Relaxed structures: LaYAgZn

In LaYAgZn, one Ag atom in 8 was replaced by Li, Ni or Au. All runs used one cell of 32 atoms, in which the atoms and the lattice relaxed.

LaYAgZn (F-43m), relaxed in r2SCAN:
{"group": "F-43m", "cell": {"a": 7.408}, "sites": [["Ag", "4d", 0.25, 0.25, 0.75], ["La", "4a", 0, 0, 0], ["Y", "4b", 0, 0, 0.5], ["Zn", "4c", 0.25, 0.25, 0.25]]}

LaYAgZn (F-43m), relaxed in HSE06:
{"group": "F-43m", "cell": {"a": 7.455}, "sites": [["Ag", "4d", 0.25, 0.25, 0.75], ["La", "4a", 0, 0, 0], ["Y", "4b", 0, 0, 0.5], ["Zn", "4c", 0.25, 0.25, 0.25]]}

LaYAgZn (F-43m), relaxed in HISS:
{"group": "F-43m", "cell": {"a": 7.468}, "sites": [["Ag", "4d", 0.25, 0.25, 0.75], ["La", "4a", 0, 0, 0], ["Y", "4b", 0, 0, 0.5], ["Zn", "4c", 0.25, 0.25, 0.25]]}

Li substituting for Ag in LaYAgZn (F-43m), 1 in 8, relaxed in r2SCAN:
{"group": "F-43m", "cell": {"a": 14.822}, "sites": [["Ag", "4c", 0.25, 0.25, 0.25], ["Ag", "24f", 0, 0, 0.2501], ["La", "16e", 0.1253, 0.1253, 0.6253], ["La", "16e", 0.1268, 0.1268, 0.1268], ["Li", "4d", 0.25, 0.25, 0.75], ["Y", "16e", 0.1222, 0.1222, 0.8778], ["Y", "16e", 0.1241, 0.1241, 0.3759], ["Zn", "4a", 0, 0, 0], ["Zn", "4b", 0, 0, 0.5], ["Zn", "24g", 0.0059, 0.25, 0.75]]}

Li substituting for Ag in LaYAgZn (F-43m), 1 in 8, relaxed in PBEsol:
{"group": "F-43m", "cell": {"a": 14.614}, "sites": [["Ag", "4c", 0.25, 0.25, 0.25], ["Ag", "24f", 0, 0, 0.2497], ["La", "16e", 0.1248, 0.1248, 0.6248], ["La", "16e", 0.1265, 0.1265, 0.1265], ["Li", "4d", 0.25, 0.25, 0.75], ["Y", "16e", 0.1229, 0.1229, 0.8771], ["Y", "16e", 0.1244, 0.1244, 0.3756], ["Zn", "4a", 0, 0, 0], ["Zn", "4b", 0, 0, 0.5], ["Zn", "24g", 0.0061, 0.25, 0.75]]}

Li substituting for Ag in LaYAgZn (F-43m), 1 in 8, relaxed in HSE06:
{"group": "F-43m", "cell": {"a": 14.914}, "sites": [["Ag", "4c", 0.25, 0.25, 0.25], ["Ag", "24f", 0, 0, 0.2501], ["La", "16e", 0.1253, 0.1253, 0.6253], ["La", "16e", 0.1263, 0.1263, 0.1263], ["Li", "4d", 0.25, 0.25, 0.75], ["Y", "16e", 0.1229, 0.1229, 0.8771], ["Y", "16e", 0.1243, 0.1243, 0.3757], ["Zn", "4a", 0, 0, 0], ["Zn", "4b", 0, 0, 0.5], ["Zn", "24g", 0.0051, 0.25, 0.75]]}

Li substituting for Ag in LaYAgZn (F-43m), 1 in 8, relaxed in HISS:
{"group": "F-43m", "cell": {"a": 14.942}, "sites": [["Ag", "4c", 0.25, 0.25, 0.25], ["Ag", "24f", 0, 0, 0.2501], ["La", "16e", 0.1254, 0.1254, 0.6254], ["La", "16e", 0.1262, 0.1262, 0.1262], ["Li", "4d", 0.25, 0.25, 0.75], ["Y", "16e", 0.1229, 0.1229, 0.8771], ["Y", "16e", 0.1244, 0.1244, 0.3756], ["Zn", "4a", 0, 0, 0], ["Zn", "4b", 0, 0, 0.5], ["Zn", "24g", 0.0047, 0.25, 0.75]]}

Ni substituting for Ag in LaYAgZn (F-43m), 1 in 8, relaxed in r2SCAN:
{"group": "F-43m", "cell": {"a": 14.742}, "sites": [["Ag", "4c", 0.25, 0.25, 0.25], ["Ag", "24f", 0, 0, 0.2515], ["La", "16e", 0.1243, 0.1243, 0.1243], ["La", "16e", 0.1313, 0.1313, 0.6312], ["Ni", "4d", 0.25, 0.25, 0.75], ["Y", "16e", 0.1226, 0.1226, 0.3774], ["Y", "16e", 0.1284, 0.1284, 0.8716], ["Zn", "4a", 0, 0, 0], ["Zn", "4b", 0, 0, 0.5], ["Zn", "24g", 0.0047, 0.25, 0.25]]}

Ni substituting for Ag in LaYAgZn (F-43m), 1 in 8, relaxed in PBEsol:
{"group": "F-43m", "cell": {"a": 14.538}, "sites": [["Ag", "4c", 0.25, 0.25, 0.25], ["Ag", "24f", 0, 0, 0.2519], ["La", "16e", 0.1239, 0.1239, 0.1239], ["La", "16e", 0.1314, 0.1314, 0.6314], ["Ni", "4d", 0.25, 0.25, 0.75], ["Y", "16e", 0.123, 0.123, 0.377], ["Y", "16e", 0.1287, 0.1287, 0.8713], ["Zn", "4a", 0, 0, 0], ["Zn", "4b", 0, 0, 0.5], ["Zn", "24g", 0.0055, 0.25, 0.25]]}

Ni substituting for Ag in LaYAgZn (F-43m), 1 in 8, relaxed in HSE06:
{"group": "F-43m", "cell": {"a": 14.832}, "sites": [["Ag", "4c", 0.25, 0.25, 0.25], ["Ag", "24f", 0, 0, 0.2513], ["La", "16e", 0.1243, 0.1243, 0.1243], ["La", "16e", 0.1307, 0.1307, 0.6307], ["Ni", "4d", 0.25, 0.25, 0.75], ["Y", "16e", 0.123, 0.123, 0.377], ["Y", "16e", 0.1286, 0.1286, 0.8714], ["Zn", "4a", 0, 0, 0], ["Zn", "4b", 0, 0, 0.5], ["Zn", "24g", 0.0043, 0.25, 0.25]]}

Ni substituting for Ag in LaYAgZn (F-43m), 1 in 8, relaxed in HISS:
{"group": "F-43m", "cell": {"a": 14.855}, "sites": [["Ag", "4c", 0.25, 0.25, 0.25], ["Ag", "24f", 0, 0, 0.2513], ["La", "16e", 0.1241, 0.1241, 0.1241], ["La", "16e", 0.1304, 0.1304, 0.6304], ["Ni", "4d", 0.25, 0.25, 0.75], ["Y", "16e", 0.1231, 0.1231, 0.3769], ["Y", "16e", 0.1289, 0.1289, 0.8711], ["Zn", "4a", 0, 0, 0], ["Zn", "4b", 0, 0, 0.5], ["Zn", "24g", 0.0041, 0.25, 0.25]]}

Au substituting for Ag in LaYAgZn (F-43m), 1 in 8, relaxed in r2SCAN:
{"group": "F-43m", "cell": {"a": 14.805}, "sites": [["Ag", "4c", 0.25, 0.25, 0.25], ["Ag", "24f", 0, 0, 0.2502], ["Au", "4d", 0.25, 0.25, 0.75], ["La", "16e", 0.1241, 0.1241, 0.1241], ["La", "16e", 0.1257, 0.1257, 0.6257], ["Y", "16e", 0.1249, 0.1249, 0.3751], ["Y", "16e", 0.127, 0.127, 0.873], ["Zn", "4a", 0, 0, 0], ["Zn", "4b", 0, 0, 0.5], ["Zn", "24g", 0.0032, 0.25, 0.25]]}

Au substituting for Ag in LaYAgZn (F-43m), 1 in 8, relaxed in PBEsol:
{"group": "F-43m", "cell": {"a": 14.601}, "sites": [["Ag", "4c", 0.25, 0.25, 0.25], ["Ag", "24f", 0, 0, 0.2503], ["Au", "4d", 0.25, 0.25, 0.75], ["La", "16e", 0.1243, 0.1243, 0.1243], ["La", "16e", 0.1259, 0.1259, 0.6259], ["Y", "16e", 0.1248, 0.1248, 0.3752], ["Y", "16e", 0.1266, 0.1266, 0.8734], ["Zn", "4a", 0, 0, 0], ["Zn", "4b", 0, 0, 0.5], ["Zn", "24g", 0.0032, 0.25, 0.25]]}

Au substituting for Ag in LaYAgZn (F-43m), 1 in 8, relaxed in HSE06:
{"group": "F-43m", "cell": {"a": 14.894}, "sites": [["Ag", "4c", 0.25, 0.25, 0.25], ["Ag", "24f", 0, 0, 0.2502], ["Au", "4d", 0.25, 0.25, 0.75], ["La", "16e", 0.1243, 0.1243, 0.1243], ["La", "16e", 0.126, 0.126, 0.626], ["Y", "16e", 0.1248, 0.1248, 0.3752], ["Y", "16e", 0.1269, 0.1269, 0.8731], ["Zn", "4a", 0, 0, 0], ["Zn", "4b", 0, 0, 0.5], ["Zn", "24g", 0.003, 0.25, 0.25]]}

Au substituting for Ag in LaYAgZn (F-43m), 1 in 8, relaxed in HISS:
{"group": "F-43m", "cell": {"a": 14.919}, "sites": [["Ag", "4c", 0.25, 0.25, 0.25], ["Ag", "24f", 0, 0, 0.2501], ["Au", "4d", 0.25, 0.25, 0.75], ["La", "16e", 0.1243, 0.1243, 0.1243], ["La", "16e", 0.1259, 0.1259, 0.6259], ["Y", "16e", 0.1248, 0.1248, 0.3752], ["Y", "16e", 0.127, 0.127, 0.873], ["Zn", "4a", 0, 0, 0], ["Zn", "4b", 0, 0, 0.5], ["Zn", "24g", 0.0029, 0.25, 0.25]]}
